Relaxed structures: SrCa3Pt8

In SrCa3Pt8, one Ca atom in 9 (next to 1 Ca, 12 Pt and 3 Sr) was replaced by Ba or La. All runs used one cell of 36 atoms, in which the atoms and the lattice relaxed.

SrCa3Pt8 (Cm), relaxed in r2SCAN:
{"group": "Cm", "cell": {"a": 9.425, "b": 5.44, "c": 9.428, "beta": 109.46}, "sites": [["Ca", "2a", 0.0005, 0.5, 0.5015], ["Ca", "2a", 0.3743, 0.5, 0.623], ["Ca", "2a", 0.3764, 0, 0.1294], ["Pt", "2a", 0.1876, 0, 0.5628], ["Pt", "2a", 0.1879, 0.5, 0.0638], ["Pt", "2a", 0.437, 0, 0.8095], ["Pt", "2a", 0.438, 0.5, 0.3166], ["Pt", "4b", 0.1861, 0.2508, 0.8095], ["Pt", "4b", 0.1894, 0.2513, 0.3166], ["Sr", "2a", 0.0001, 0, 0.0004]]}

SrCa3Pt8 (Cm), relaxed in PBEsol:
{"group": "Cm", "cell": {"a": 9.361, "b": 5.403, "c": 9.364, "beta": 109.46}, "sites": [["Ca", "2a", 0.0005, 0.5, 0.5013], ["Ca", "2a", 0.3744, 0.5, 0.6233], ["Ca", "2a", 0.3763, 0, 0.1289], ["Pt", "2a", 0.1877, 0, 0.5628], ["Pt", "2a", 0.1879, 0.5, 0.0638], ["Pt", "2a", 0.4371, 0, 0.8099], ["Pt", "2a", 0.438, 0.5, 0.3163], ["Pt", "4b", 0.1863, 0.2508, 0.8099], ["Pt", "4b", 0.1892, 0.2511, 0.3163], ["Sr", "2a", 0.0001, 0, 0.0005]]}

SrCa3Pt8 (Cm), relaxed in HSE06:
{"group": "Cm", "cell": {"a": 9.43, "b": 5.441, "c": 9.432, "beta": 109.48}, "sites": [["Ca", "2a", 0.0005, 0.5, 0.5014], ["Ca", "2a", 0.3743, 0.5, 0.623], ["Ca", "2a", 0.3765, 0, 0.1294], ["Pt", "2a", 0.1876, 0, 0.5627], ["Pt", "2a", 0.1879, 0.5, 0.0638], ["Pt", "2a", 0.4371, 0, 0.8096], ["Pt", "2a", 0.438, 0.5, 0.3165], ["Pt", "4b", 0.1862, 0.2508, 0.8096], ["Pt", "4b", 0.1893, 0.2512, 0.3164], ["Sr", "2a", 0, 0, 0.0004]]}

Ba substituting for Ca (next to 1 Ca, 12 Pt and 3 Sr) in SrCa3Pt8 (Cm), 1 in 9, relaxed in r2SCAN:
36
Lattice="-2.7299 1.5761 8.9269 8.191 -4.729 0.0005 8.1905 4.7282 0.0003" pbc="T T T"
Pt 5.515 -3.184 0.566
Pt 8.135 1.543 0.567
Pt 2.731 1.64 0.567
Ba 2.729 -1.576 1.143
Ca 8.191 -1.577 1.158
Ca 5.461 3.152 1.158
Pt 6.831 -3.944 2.829
Pt 10.924 -1.567 2.832
Pt 6.819 0.78 2.831
Pt 5.517 -1.597 2.856
Pt 9.51 0.747 2.857
Pt 12.332 0.749 2.856
Pt 4.108 0.848 2.856
Pt 1.358 0.85 2.855
Pt 8.133 3.127 2.856
Ca 2.732 -1.577 4.508
Ca 8.192 -1.576 4.479
Ca 5.46 3.151 4.479
Pt -0.001 0 5.012
Pt 5.46 -0.003 5.033
Pt 10.923 0.002 5.033
Ca 5.463 -3.154 5.561
Ca 2.734 1.585 5.56
Ca 8.185 1.568 5.56
Pt 1.39 -0.802 7.169
Pt 4.096 -0.789 7.229
Pt 6.826 -0.79 7.225
Pt 9.553 -0.785 7.223
Pt 0.001 1.606 7.167
Pt 5.456 1.577 7.223
Pt 10.922 1.575 7.229
Pt 4.096 3.941 7.225
Pt 6.801 3.924 7.167
Sr 5.455 -3.15 8.924
Sr 2.736 1.581 8.921
Sr 8.19 1.568 8.922

Ba substituting for Ca (next to 1 Ca, 12 Pt and 3 Sr) in SrCa3Pt8 (Cm), 1 in 9, relaxed in PBEsol:
36
Lattice="-2.7097 1.5645 8.8627 8.1316 -4.6948 0.001 8.1312 4.6941 0.0005" pbc="T T T"
Sr 8.127 -4.692 0
Pt 5.469 -3.157 0.562
Pt 8.083 1.536 0.563
Pt 2.71 1.621 0.563
Ba 2.71 -1.564 1.131
Ca 8.132 -1.565 1.145
Ca 5.421 3.129 1.145
Pt 6.78 -3.914 2.807
Pt 5.471 -1.583 2.829
Pt 10.845 -1.559 2.809
Pt 9.447 0.747 2.831
Pt 12.238 0.748 2.83
Pt 1.349 0.836 2.829
Pt 4.077 0.834 2.83
Pt 6.772 0.776 2.809
Pt 8.081 3.108 2.83
Ca 8.132 -1.564 4.446
Ca 5.421 3.128 4.446
Ca 2.712 -1.566 4.467
Pt -0.001 0.001 4.979
Pt 5.421 -0.003 4.996
Pt 10.844 0 4.997
Ca 5.423 -3.131 5.524
Ca 2.714 1.571 5.523
Ca 8.127 1.558 5.524
Pt 1.378 -0.796 7.126
Pt 0.001 1.591 7.125
Pt 6.754 3.897 7.126
Pt 4.066 -0.784 7.179
Pt 6.777 -0.784 7.177
Pt 9.484 -0.78 7.175
Pt 5.417 1.565 7.175
Pt 10.843 1.564 7.18
Pt 4.067 3.912 7.177
Sr 2.716 1.568 8.86
Sr 8.131 1.558 8.861

Ba substituting for Ca (next to 1 Ca, 12 Pt and 3 Sr) in SrCa3Pt8 (Cm), 1 in 9, relaxed in HSE06:
36
Lattice="-2.7313 1.5769 8.926 8.1925 -4.7299 -0.0005 8.1916 4.7284 -0.0003" pbc="T T T"
Pt 5.51 -3.181 0.564
Pt 8.143 1.547 0.566
Pt 2.731 1.633 0.567
Ba 2.73 -1.576 1.142
Ca 8.192 -1.578 1.157
Ca 5.462 3.153 1.157
Pt 6.832 -3.944 2.826
Pt 10.926 -1.568 2.828
Pt 6.82 0.78 2.828
Pt 5.514 -1.597 2.851
Pt 9.515 0.75 2.851
Pt 1.359 0.846 2.852
Pt 4.107 0.843 2.852
Pt 12.331 0.752 2.85
Pt 8.139 3.129 2.852
Ca 2.732 -1.577 4.507
Ca 8.193 -1.576 4.477
Ca 5.461 3.151 4.478
Pt -0.002 0.001 5.012
Pt 5.46 -0.003 5.031
Pt 10.925 0.001 5.031
Ca 5.465 -3.155 5.559
Ca 2.732 1.585 5.559
Ca 8.185 1.569 5.558
Pt 1.387 -0.801 7.175
Pt 4.096 -0.789 7.229
Pt 6.825 -0.791 7.225
Pt 9.554 -0.786 7.223
Pt 0.001 1.604 7.173
Pt 5.457 1.578 7.223
Pt 10.923 1.575 7.229
Pt 4.097 3.943 7.225
Pt 6.803 3.926 7.172
Sr 5.453 -3.148 8.923
Sr 2.739 1.584 8.919
Sr 8.19 1.565 8.919

La substituting for Ca (next to 1 Ca, 12 Pt and 3 Sr) in SrCa3Pt8 (Cm), 1 in 9, relaxed in r2SCAN:
36
Lattice="-2.7248 1.5732 8.9091 8.176 -4.7204 0.0007 8.1755 4.7196 0.0003" pbc="T T T"
Pt 5.446 -3.144 0.565
Pt 2.723 1.564 0.565
Pt 8.183 1.58 0.565
La 2.725 -1.573 1.152
Ca 8.176 -1.574 1.166
Ca 5.45 3.146 1.166
Pt 6.803 -3.928 2.823
Pt 5.461 -1.578 2.823
Pt 10.902 -1.586 2.82
Pt 1.365 0.796 2.83
Pt 4.089 0.796 2.825
Pt 6.824 0.792 2.819
Pt 9.531 0.78 2.825
Pt 12.273 0.78 2.823
Pt 8.169 3.14 2.83
Ca 2.728 -1.575 4.534
Ca 8.177 -1.573 4.472
Ca 5.45 3.145 4.472
Pt -0.005 0.003 5.015
Pt 5.454 -0.001 5.014
Pt 10.903 -0.003 5.014
Ca 5.457 -3.151 5.545
Ca 2.725 1.58 5.544
Ca 8.17 1.57 5.544
Pt 1.368 -0.79 7.213
Pt 4.08 -0.777 7.213
Pt 6.813 -0.8 7.205
Pt 9.537 -0.799 7.205
Pt 0 1.583 7.207
Pt 5.46 1.58 7.204
Pt 10.889 1.575 7.214
Pt 4.099 3.94 7.205
Pt 6.805 3.928 7.207
Sr 5.406 -3.121 8.894
Sr 8.174 1.518 8.892
Sr 2.772 1.602 8.892

La substituting for Ca (next to 1 Ca, 12 Pt and 3 Sr) in SrCa3Pt8 (Cm), 1 in 9, relaxed in PBEsol:
36
Lattice="-2.7056 1.5621 8.8465 8.1186 -4.6873 0.0007 8.1181 4.6864 0.0004" pbc="T T T"
Pt 5.407 -3.122 0.561
Pt 2.704 1.552 0.561
Pt 8.126 1.569 0.561
La 2.706 -1.562 1.139
Ca 8.118 -1.562 1.152
Ca 5.412 3.124 1.151
Pt 6.756 -3.901 2.8
Pt 5.42 -1.567 2.8
Pt 10.825 -1.574 2.798
Pt 1.355 0.788 2.806
Pt 4.06 0.788 2.801
Pt 6.775 0.786 2.797
Pt 9.466 0.777 2.801
Pt 12.185 0.776 2.8
Pt 8.113 3.119 2.806
Ca 8.119 -1.562 4.439
Ca 5.412 3.123 4.439
Ca 2.708 -1.564 4.494
Pt -0.004 0.003 4.981
Pt 5.416 -0.001 4.979
Pt 10.827 -0.003 4.98
Ca 5.418 -3.128 5.509
Ca 2.706 1.567 5.508
Ca 8.113 1.559 5.509
Pt 1.358 -0.784 7.167
Pt 4.052 -0.773 7.166
Pt 6.765 -0.794 7.159
Pt 9.47 -0.792 7.158
Pt 0 1.571 7.162
Pt 5.421 1.568 7.158
Pt 10.814 1.564 7.166
Pt 4.069 3.912 7.159
Pt 6.758 3.901 7.162
Sr 5.372 -3.101 8.835
Sr 8.117 1.512 8.833
Sr 2.749 1.588 8.832

La substituting for Ca (next to 1 Ca, 12 Pt and 3 Sr) in SrCa3Pt8 (Cm), 1 in 9, relaxed in HSE06:
36
Lattice="-2.7266 1.5742 8.9104 8.1771 -4.721 -0.0011 8.1764 4.7199 -0.0006" pbc="T T T"
Pt 5.44 -3.141 0.564
Pt 2.723 1.556 0.565
Pt 8.19 1.584 0.565
La 2.726 -1.574 1.151
Ca 8.177 -1.573 1.166
Ca 5.45 3.147 1.167
Pt 6.802 -3.927 2.821
Pt 5.457 -1.577 2.819
Pt 10.902 -1.587 2.816
Pt 1.366 0.792 2.827
Pt 4.088 0.792 2.821
Pt 6.825 0.793 2.817
Pt 9.535 0.784 2.82
Pt 12.271 0.782 2.818
Pt 8.174 3.141 2.827
Ca 2.728 -1.575 4.536
Ca 8.177 -1.572 4.471
Ca 5.449 3.146 4.472
Pt -0.007 0.004 5.015
Pt 5.455 0 5.012
Pt 10.904 -0.004 5.012
Ca 5.458 -3.151 5.544
Ca 2.723 1.579 5.544
Ca 8.17 1.572 5.543
Pt 1.365 -0.788 7.219
Pt 4.078 -0.776 7.215
Pt 6.813 -0.801 7.206
Pt 9.537 -0.8 7.204
Pt -0.001 1.581 7.212
Pt 5.461 1.582 7.205
Pt 10.888 1.576 7.214
Pt 4.099 3.942 7.206
Pt 6.806 3.93 7.212
Sr 5.402 -3.119 8.893
Sr 8.174 1.516 8.89
Sr 2.774 1.605 8.891
